Trigonal W2CoPd2Si4 from first principles

W2CoPd2Si4 was built from Mo2CoNi2Si4 (P3m1; itself made from NiSi2 by substitution) by replacing Mo by W, then replacing Ni by Pd.

How was it computed?
Structure relaxed by r2SCAN in our DFT code. Relaxed separately: the hybrid HSE06 (our DFT code) and PBEsol (VASP).

Computing times, on virtual CPUs of a shared AMD EPYC server
Method | k-points | One run
r2SCAN (our DFT code) | 9×9×3 | 56 s on 1 CPU
r2SCAN (VASP) | 9×9×3 | not given
PBEsol (VASP) | 9×9×3 | not given
r2SCAN (our DFT code, second run) | 9×9×3 | 34 s on 1 CPU
HSE06 (our DFT code) | 9×9×3 | 1.9 min on 4 CPUs
RPA@r2SCAN (VASP) | n/a | not given
One run is the wall time to compute the 9-atom cell from scratch, at fixed geometry with those k-points, plus any analysis of its bands, orbitals and charges, which differs between methods. The RPA's time for a cell covers about twenty starts of its program, on the primitive cell and several k-meshes, which count as one run.

The cell's proportions changed by 34% as it relaxed. A machine-learned potential finds that this structure, once disturbed, distorts and gains at least 199 meV per atom. The properties listed below are for a state with no moment on Co. HSE06 tends to make a metal's bands too wide and its moments too large, so a GGA is often nearer to measurement. The density of states is a broadened average over interpolated bands, and can be 20% or more from the value at the Fermi level itself.

Where are the atoms?
The crystal is trigonal (P3m1). Its primitive cell in extended XYZ format, in Å:
9
Lattice="3.47 0 0 -1.735 3.0051 0 0 0 13.0346" pbc="T T T"
Si 1.735 1.002 11.852
Si 1.735 1.002 5.213
Si 0 0 3.174
Si 0 2.003 1.739
Co 0 2.003 4.016
Pd 0 0 0.398
Pd 1.735 1.002 8.587
W 0 0 10.433
W 0 2.003 6.726

What does the calculation predict?
Formation energy (eV/atom): r2SCAN gives 0.172, HSE06 gives 0.176, PBEsol gives 0.059
Volume per atom (Å³): r2SCAN gives 15.10, HSE06 gives 14.95, PBEsol gives 14.92
Density of states at E_F (states/eV per atom): r2SCAN gives 0.58, HSE06 gives 0.39, PBEsol gives 0.60

It has no band gap in r2SCAN. It has none in HSE06 either. The machine-learned potential SevenNet-l3i5 has no result, as its cell changes shape by over a third as it relaxes.

What is known of its stability?
In r2SCAN it is unstable against its elements. The RPA's numerical error is about 5 meV per atom in a crystal with a clear gap and 15 in one without, or at times three times that, so it doesn't resolve smaller differences. Its formation energies count from magnetic elements whose own energies can be 0.1 to 0.2 eV per atom off. In RPA@r2SCAN (VASP), at the r2SCAN geometry, this crystal's formation energy from the elements is 0.217 eV/atom.